Relaxed structures: Li3AgB4C4

In Li3AgB4C4, every Ag atom was replaced by Cu or Au. Each began in the structure of Li3AgB4C4, and the atoms and the lattice relaxed within its symmetry.

Li3AuB4C4 (P2/m), held on the lattice of Li3AgB4C4, relaxed in PBE (GPAW):
{"group": "P2/m", "cell": {"a": 4.801, "b": 2.77, "c": 7.588, "beta": 91.79}, "sites": [["Au", "1e", 0.5, 0.5, 0], ["B", "2m", 0.3097, 0, 0.2719], ["B", "2n", 0.1868, 0.5, 0.7288], ["C", "2m", 0.3536, 0, 0.7174], ["C", "2n", 0.1434, 0.5, 0.2739], ["Li", "1a", 0, 0, 0], ["Li", "1c", 0, 0, 0.5], ["Li", "1h", 0.5, 0.5, 0.5]]}
